Relaxed structures: Tl5F3Br2

Films of Tl5F3Br2 with (010) faces were cut to different thicknesses. Each has the bulk's composition, and bare surfaces. Indices refer to the conventional cell of the ordered crystal (C2/m). The in-plane lattice was held at the bulk's, and all atoms relaxed.

Tl5F3Br2 (C2/m), relaxed in r2SCAN:
{"group": "C2/m", "cell": {"a": 14.542, "b": 4.446, "c": 9.546, "beta": 111.81}, "sites": [["Br", "4i", 0.1567, 0.5, 0.2188], ["F", "2d", 0, 0.5, 0.5], ["F", "4i", 0.054, 0, 0.7589], ["Tl", "2a", 0, 0, 0], ["Tl", "4i", 0.1081, 0, 0.443], ["Tl", "4i", 0.143, 0.5, 0.773]]}

The (010) surface of Tl5F3Br2 (C2/m), 4.3 Å film, relaxed in PBEsol:
20
Lattice="13.6188 0.0108 0 -2.332 9.5765 0 0 0 15.1404" pbc="T T F"
Tl 0.544 3.3 5.531
Tl 10.743 6.288 5.531
Tl 5.643 4.794 6.426
F -1.166 4.788 6.459
Tl 7.778 1.49 6.708
Tl 3.509 8.098 6.708
Br 8.885 4.361 6.977
Br 2.402 5.226 6.977
F -0.218 2.074 7.415
F 11.505 7.514 7.415
F 5.862 2.72 7.726
F 5.425 6.867 7.726
Br 10.377 0.444 8.164
Br 0.91 9.144 8.164
Tl 11.484 3.315 8.433
Tl -0.198 6.273 8.433
Tl 0 0 8.715
F 6.809 0.005 8.681
Tl 5.099 1.494 9.609
Tl 6.188 8.093 9.609

The (010) surface of Tl5F3Br2 (C2/m), 4.3 Å film, relaxed in r2SCAN:
20
Lattice="14.1279 -0.3028 0 -2.6394 9.1873 0 0 0 15.1404" pbc="T T F"
Tl 0.354 2.998 5.841
Tl 11.135 5.887 5.841
Tl 5.744 4.442 5.965
Tl 8.162 1.244 6.452
Tl 3.326 7.641 6.452
F -1.32 4.594 6.753
F 6.032 2.366 7.217
Br 9.016 4.112 7.179
Br 2.473 4.773 7.179
F 5.457 6.518 7.217
F -0.287 2.076 7.924
F 11.776 6.808 7.924
Br 10.856 0.028 7.961
Br 0.632 8.857 7.961
F 7.064 -0.151 8.388
Tl 11.71 2.896 8.689
Tl -0.222 5.989 8.689
Tl 0 0 9.175
Tl 5.39 1.445 9.299
Tl 6.098 7.44 9.299

The (010) surface of Tl5F3Br2 (C2/m), 6.4 Å film, relaxed in PBEsol:
30
Lattice="13.6188 0.0108 0 -2.332 9.5765 0 0 0 17.2809" pbc="T T F"
Tl 0.091 2.763 6.173
Tl 11.196 6.824 6.173
Tl 5.643 4.794 6.411
Br 11.246 1.009 6.567
Br 0.04 8.579 6.567
F -1.166 4.788 6.658
Tl 7.694 1.577 6.816
Tl 3.593 8.011 6.816
F 5.405 2.274 6.912
F 5.882 7.313 6.912
Tl 0 0 8.64
F 6.809 0.005 8.64
Tl 3.749 1.718 8.64
F 0.107 2.747 8.64
Tl 11.117 3.509 8.64
Br 7.775 4.262 8.64
Br 3.512 5.326 8.64
Tl 0.17 6.078 8.64
F 11.18 6.84 8.64
Tl 7.538 7.869 8.64
F 5.405 2.274 10.369
F 5.882 7.313 10.369
Tl 7.694 1.577 10.465
Tl 3.593 8.011 10.465
F -1.166 4.788 10.623
Br 11.246 1.009 10.714
Br 0.04 8.579 10.714
Tl 5.643 4.794 10.87
Tl 0.091 2.763 11.108
Tl 11.196 6.824 11.108

The (010) surface of Tl5F3Br2 (C2/m), 6.4 Å film, relaxed in r2SCAN:
30
Lattice="14.1279 -0.3028 0 -2.6394 9.1873 0 0 0 17.2809" pbc="T T F"
Tl 0.157 2.731 6.166
Tl 11.332 6.154 6.166
Tl 5.744 4.442 6.304
Br 11.845 0.566 6.404
Br -0.356 8.318 6.404
F -1.32 4.594 6.723
Tl 8.108 1.347 6.821
F 5.8 1.88 6.797
F 5.689 7.005 6.797
Tl 3.38 7.538 6.821
F 7.064 -0.151 8.64
Tl 0 0 8.64
Tl 4.164 1.365 8.64
F -0.078 2.739 8.64
Tl 11.474 2.995 8.64
Br 7.888 4.142 8.64
Br 3.601 4.742 8.64
Tl 0.015 5.889 8.64
F 11.567 6.145 8.64
Tl 7.324 7.52 8.64
Tl 8.108 1.347 10.46
F 5.8 1.88 10.484
F 5.689 7.005 10.484
Tl 3.38 7.538 10.46
F -1.32 4.594 10.558
Br 11.845 0.566 10.876
Br -0.356 8.318 10.876
Tl 5.744 4.442 10.977
Tl 0.157 2.731 11.115
Tl 11.332 6.154 11.115

The (010) surface of Tl5F3Br2 (C2/m), 8.6 Å film, relaxed in PBEsol:
40
Lattice="13.6188 0.0108 0 -2.332 9.5765 0 0 0 19.4213" pbc="T T F"
Tl 5.643 4.794 5.861
Tl 7.886 1.65 6.587
F 5.589 2.396 6.644
F 5.698 7.191 6.644
Tl 3.401 7.937 6.587
Tl 0.374 2.981 6.815
Tl 10.913 6.606 6.815
Br 11.459 1.073 7.155
Br -0.172 8.514 7.155
F -1.166 4.788 7.58
Br 8.187 4.61 7.821
Br 3.1 4.977 7.821
F 6.809 0.005 8.125
Tl 3.983 1.664 8.274
Tl 7.303 7.923 8.274
F 0.128 2.693 9.222
F 11.159 6.894 9.222
Tl 11.244 3.321 9.294
Tl 0.043 6.266 9.294
Tl 0 0 9.379
Tl 5.643 4.794 10.043
Tl 8.018 1.483 10.127
Tl 3.269 8.104 10.127
F 5.515 2.101 10.199
F 5.771 7.487 10.199
Tl 1.66 3.13 11.147
Tl 9.627 6.458 11.147
F -1.166 4.788 11.297
Br 11.075 0.194 11.601
Br 0.212 9.393 11.601
F 6.809 0.005 11.842
Br 7.803 3.731 12.266
Br 3.484 5.856 12.266
Tl 5.27 1.812 12.606
Tl 6.017 7.775 12.606
F 0.054 2.397 12.777
Tl 11.377 3.154 12.834
Tl -0.09 6.433 12.834
F 11.233 7.19 12.777
Tl 0 0 13.561

The (010) surface of Tl5F3Br2 (C2/m), 8.6 Å film, relaxed in r2SCAN:
40
Lattice="14.1279 -0.3028 0 -2.6394 9.1873 0 0 0 19.4213" pbc="T T F"
Tl 5.744 4.442 5.844
Tl 0.37 2.739 6.402
Tl 11.118 6.145 6.402
Tl 8.16 1.385 6.836
F 5.9 2.107 6.813
F 5.589 6.777 6.813
Tl 3.328 7.5 6.836
Br 12.105 0.293 6.871
Br -0.616 8.592 6.871
F -1.32 4.594 7.136
Br 8.38 4.418 7.768
Br 3.108 4.467 7.768
F 7.064 -0.151 8.529
Tl 4.29 1.338 8.512
Tl 7.198 7.546 8.512
F -0.012 2.637 8.82
Tl 11.663 2.857 8.843
Tl -0.174 6.027 8.843
F 11.5 6.247 8.82
Tl 0 0 9.296
Tl 5.744 4.442 10.125
Tl 8.21 1.282 10.578
F 5.756 1.805 10.601
F 5.732 7.079 10.601
Tl 3.279 7.603 10.578
Tl 1.454 3.104 10.909
F -1.32 4.594 10.893
Tl 10.035 5.78 10.909
Br 2.636 -0.024 11.653
Br 8.853 8.909 11.653
F 7.064 -0.151 12.285
F -0.156 2.335 12.608
Tl 11.712 2.755 12.586
Br 7.767 3.846 12.551
Br 3.721 5.038 12.551
Tl -0.223 6.13 12.586
F 11.644 6.55 12.608
Tl 5.374 1.703 13.019
Tl 6.115 7.181 13.019
Tl 0 0 13.577
